Relaxed structures: Cr2TiHf2N5

In Cr2TiHf2N5, a fraction x of the Cr atoms was replaced by W. Every composition used one cell of 10 atoms with 2 of these sites, and the atoms and the lattice relaxed.

Cr2TiHf2N5 (Imm2), spin-polarized, relaxed in PBEsol (VASP):
{"group": "Imm2", "cell": {"a": 3.081, "b": 4.323, "c": 14.789}, "sites": [["Cr", "2a", 0, 0, 0.1962], ["Cr", "2a", 0, 0, 0.7959], ["Hf", "2a", 0, 0, 0.0048], ["Hf", "2a", 0, 0, 0.3888], ["N", "2b", 0, 0.5, 0.0022], ["N", "2b", 0, 0.5, 0.2074], ["N", "2b", 0, 0.5, 0.397], ["N", "2b", 0, 0.5, 0.6057], ["N", "2b", 0, 0.5, 0.7886], ["Ti", "2a", 0, 0, 0.6134]]}

W2TiHf2N5 (Imm2), unstable to distortion according to a learned potential, relaxed in PBEsol (VASP):
{"group": "Imm2", "cell": {"a": 3.07, "b": 4.32, "c": 15.746}, "sites": [["Hf", "2a", 0, 0, 0.0026], ["Hf", "2a", 0, 0, 0.3931], ["N", "2b", 0, 0.5, 0.0018], ["N", "2b", 0, 0.5, 0.2081], ["N", "2b", 0, 0.5, 0.4052], ["N", "2b", 0, 0.5, 0.5969], ["N", "2b", 0, 0.5, 0.7873], ["Ti", "2a", 0, 0, 0.6077], ["W", "2a", 0, 0, 0.1877], ["W", "2a", 0, 0, 0.8097]]}
